Trigonal Au3Pd4Sn2 from first principles

Au3Pd4Sn2 was built from Au3In4Sn2 (P3m1; itself made from AuIn2 by substitution) by rearranging the In and Sn atoms into a pattern of space group P-3m1, then replacing In by Pd.

VASP relaxed the cell in PBEsol, with PBE PAW potentials (Pd, Sn_d, Au), a 450 eV cutoff, Gaussian smearing of 0.1 eV. A copy was also relaxed with the machine-learned potential PET-OMat-S and SCAN (VASP).

Computing times, on virtual CPUs of a shared server
Method | k-points | One run
PBEsol (VASP) | 7×7×3 | 1.8 min on 1 CPU
SCAN (VASP) | 7×7×3 | 3 min on 2 CPUs
PET-OMat-S | n/a | under 1 s on 1 CPU
One run is the wall time to compute the 9-atom cell from scratch, at fixed geometry with those k-points, plus any analysis of its bands, orbitals and charges, which differs between methods.

The cell's proportions changed by 23% as it relaxed. A machine-learned potential finds that this structure, once disturbed, distorts and gains at least 150 meV per atom. The density of states is a broadened average over interpolated bands, and can be 20% or more from the value at the Fermi level itself.

The crystal is trigonal (P-3m1). Its primitive cell in extended XYZ format, in Å:
9
Lattice="0 3.5233 2.0342 0 -3.5233 2.0342 12.3815 0 0" pbc="T T T"
Pd 9.64 0 0
Pd 1.358 1.174 2.034
Pd 11.121 -1.174 2.034
Pd 7.021 1.174 2.034
Sn 5.752 -1.174 2.034
Sn 2.628 0 0
Au 12.307 0 0
Au 4.19 1.174 2.034
Au 8.454 -1.174 2.034

Property | Method and value
Formation energy (eV/atom) | PBEsol gives 0.008, PET-OMat-S gives −0.046, SCAN gives −0.061
Volume per atom (Å³) | PBEsol gives 19.72, PET-OMat-S gives 20.84, SCAN gives 19.78
Density of states at E_F (states/eV per atom) | PBEsol gives 0.71, SCAN gives 0.69
Highest phonon at Γ (cm⁻¹) | PBEsol gives 185, PET-OMat-S gives 171

It has no band gap in PBEsol. With 10×10×4 k-points in place of 7×7×3, PBEsol gives a density of states at E_F of 0.62 states/eV per atom.

At 0 K, PBEsol finds no imaginary vibration at the zone centre, though local-orbital PBEsol in the program SIESTA finds it unstable against strain.